Relaxed structures: Ti2Mo2S7Te

One point defect at a time was put into Ti2Mo2S7Te: S vacancy (site 4 of 7); Te-on-S antisite (site 6 of 7); Mo-on-Ti antisite (6-fold site). The perfect cell has 36 atoms. Its lattice was held, and the atoms relaxed.

A neutral S vacancy (site 4 of 7) in Ti2Mo2S7Te (P3m1), 36-atom cell, spin-polarized, relaxed in r2SCAN+D3(BJ):
{"group": "P31m", "cell": {"a": 5.637, "c": 25.141}, "sites": [["Mo", "3c", 0, 0.3333, 0.3807], ["Mo", "3c", 0, 0.3416, 0.8634], ["S", "1a", 0, 0, 0.3201], ["S", "1a", 0, 0, 0.4415], ["S", "1a", 0, 0, 0.9196], ["S", "2b", "1/3", "2/3", 0.3201], ["S", "2b", "1/3", "2/3", 0.4415], ["S", "2b", "1/3", "2/3", 0.8028], ["S", "2b", "1/3", "2/3", 0.9253], ["S", "3c", 0, 0.3329, 0.5633], ["S", "3c", 0, 0.3336, 0.1988], ["S", "3c", 0, 0.3336, 0.6836], ["Te", "3c", 0, 0.3325, 0.0564], ["Ti", "1a", 0, 0, 0.143], ["Ti", "1a", 0, 0, 0.6239], ["Ti", "2b", "1/3", "2/3", 0.1427], ["Ti", "2b", "1/3", "2/3", 0.6229]]}

A neutral S vacancy (site 4 of 7) in Ti2Mo2S7Te (P3m1), 36-atom cell, spin-polarized, relaxed in rVV10:
{"group": "P31m", "cell": {"a": 5.729, "c": 25.249}, "sites": [["Mo", "3c", 0, 0.3333, 0.381], ["Mo", "3c", 0, 0.3435, 0.8631], ["S", "1a", 0, 0, 0.3197], ["S", "1a", 0, 0, 0.4423], ["S", "1a", 0, 0, 0.9194], ["S", "2b", "1/3", "2/3", 0.3197], ["S", "2b", "1/3", "2/3", 0.4423], ["S", "2b", "1/3", "2/3", 0.8019], ["S", "2b", "1/3", "2/3", 0.9258], ["S", "3c", 0, 0.3296, 0.5631], ["S", "3c", 0, 0.3338, 0.1985], ["S", "3c", 0, 0.3373, 0.6841], ["Te", "3c", 0, 0.3323, 0.0563], ["Ti", "1a", 0, 0, 0.143], ["Ti", "1a", 0, 0, 0.6284], ["Ti", "2b", "1/3", "2/3", 0.1424], ["Ti", "2b", "1/3", "2/3", 0.621]]}

A neutral Te-on-S antisite (site 6 of 7) in Ti2Mo2S7Te (P3m1), 36-atom cell, spin-polarized, relaxed in r2SCAN+D3(BJ):
{"group": "P31m", "cell": {"a": 5.637, "c": 25.141}, "sites": [["Mo", "3c", 0, 0.3333, 0.3818], ["Mo", "3c", 0, 0.3422, 0.8586], ["S", "1a", 0, 0, 0.3212], ["S", "1a", 0, 0, 0.4425], ["S", "1a", 0, 0, 0.8006], ["S", "2b", "1/3", "2/3", 0.3212], ["S", "2b", "1/3", "2/3", 0.4425], ["S", "2b", "1/3", "2/3", 0.7972], ["S", "2b", "1/3", "2/3", 0.9196], ["S", "3c", 0, 0.3316, 0.203], ["S", "3c", 0, 0.3331, 0.6805], ["S", "3c", 0, 0.3334, 0.5605], ["Te", "1a", 0, 0, 0.9338], ["Te", "3c", 0, 0.3385, 0.0615], ["Ti", "1a", 0, 0, 0.1459], ["Ti", "1a", 0, 0, 0.6203], ["Ti", "2b", "1/3", "2/3", 0.1478], ["Ti", "2b", "1/3", "2/3", 0.6206]]}

A neutral Te-on-S antisite (site 6 of 7) in Ti2Mo2S7Te (P3m1), 36-atom cell, spin-polarized, relaxed in rVV10:
{"group": "P31m", "cell": {"a": 5.729, "c": 25.249}, "sites": [["Mo", "3c", 0, 0.3333, 0.3816], ["Mo", "3c", 0, 0.3425, 0.8587], ["S", "1a", 0, 0, 0.3205], ["S", "1a", 0, 0, 0.4429], ["S", "1a", 0, 0, 0.8003], ["S", "2b", "1/3", "2/3", 0.3205], ["S", "2b", "1/3", "2/3", 0.4429], ["S", "2b", "1/3", "2/3", 0.7967], ["S", "2b", "1/3", "2/3", 0.9203], ["S", "3c", 0, 0.3315, 0.2024], ["S", "3c", 0, 0.3322, 0.6808], ["S", "3c", 0, 0.3343, 0.56], ["Te", "1a", 0, 0, 0.935], ["Te", "3c", 0, 0.3373, 0.0634], ["Ti", "1a", 0, 0, 0.1443], ["Ti", "1a", 0, 0, 0.6193], ["Ti", "2b", "1/3", "2/3", 0.1471], ["Ti", "2b", "1/3", "2/3", 0.6209]]}

A neutral Mo-on-Ti antisite (6-fold site) in Ti2Mo2S7Te (P3m1), 36-atom cell, spin-polarized, relaxed in r2SCAN+D3(BJ):
{"group": "P31m", "cell": {"a": 5.637, "c": 25.141}, "sites": [["Mo", "1a", 0, 0, 0.6223], ["Mo", "3c", 0, 0.3333, 0.864], ["Mo", "3c", 0, 0.3333, 0.3807], ["S", "1a", 0, 0, 0.3201], ["S", "1a", 0, 0, 0.4415], ["S", "1a", 0, 0, 0.8031], ["S", "1a", 0, 0, 0.9247], ["S", "2b", "1/3", "2/3", 0.3201], ["S", "2b", "1/3", "2/3", 0.4415], ["S", "2b", "1/3", "2/3", 0.8032], ["S", "2b", "1/3", "2/3", 0.9247], ["S", "3c", 0, 0.3281, 0.562], ["S", "3c", 0, 0.3282, 0.6828], ["S", "3c", 0, 0.3334, 0.199], ["Te", "3c", 0, 0.3332, 0.0568], ["Ti", "1a", 0, 0, 0.1431], ["Ti", "2b", "1/3", "2/3", 0.143], ["Ti", "2b", "1/3", "2/3", 0.6224]]}
